Crystal record: Ca2IrPtO6 (P-3m1)

Ca2IrPtO6 was built from Ba2CoPtO6 (P-3m1) by replacing Co by Ir, then replacing Ba by Ca.

How was it computed?
Structure relaxed by PBEsol in the program VASP. Relaxed separately: the machine-learned potential MACE-MPA-0.

Computing times, on virtual CPUs of a shared Intel Xeon server
Method | k-points | One run
PBEsol (VASP) | 7×7×6 | 1.8 min on 1 CPU
MS-PBEl (VASP) | 7×7×6 | 4.6 min on 1 CPU
r2SCAN (VASP) | 7×7×6 | 2.3 min on 2 CPUs
MACE-MPA-0 | n/a | under 1 s on 1 CPU
One run is the wall time to compute the 10-atom cell from scratch, at fixed geometry with those k-points, plus any analysis of its bands, orbitals and charges, which differs between methods.

A machine-learned potential finds that this structure, once disturbed, distorts and gains at least 197 meV per atom. The density of states is a broadened average over interpolated bands, and can be 20% or more from the value at the Fermi level itself.

What does the calculation predict?
Method | Formation energy (eV/atom) | Volume per atom (Å³) | Density of states at E_F (states/eV per atom)
PBEsol | −1.456 | 12.90 | 0.60
MACE-MPA-0 | −1.511 | 13.49 | n/a

It has no band gap in PBEsol, and the states at the Fermi level are mainly Ir d and O p. The hybrid HSE06 in the program VASP has no result, as it failed a test of convergence.

What has been measured?
A sample of this composition has been made, with a cell that fits Cmcm (Hirai et al., 2011).

What is known of its stability?
At 0 K, MACE-MPA-0 finds it unstable against strain.

Where are the atoms?
data_Ca2IrPtO6
_symmetry_space_group_name_H-M 'P-3m1'
_symmetry_Int_Tables_number 164
_cell_length_a 5.138
_cell_length_b 5.138
_cell_length_c 5.639
_cell_angle_alpha 90
_cell_angle_beta 90
_cell_angle_gamma 120
loop_
_atom_site_label
_atom_site_fract_x
_atom_site_fract_y
_atom_site_fract_z
O1 0.3241 0.1621 0.2512
Ir1 0 0 0
Ca1 0.3333 0.6667 0.2503
Pt1 0 0 0.5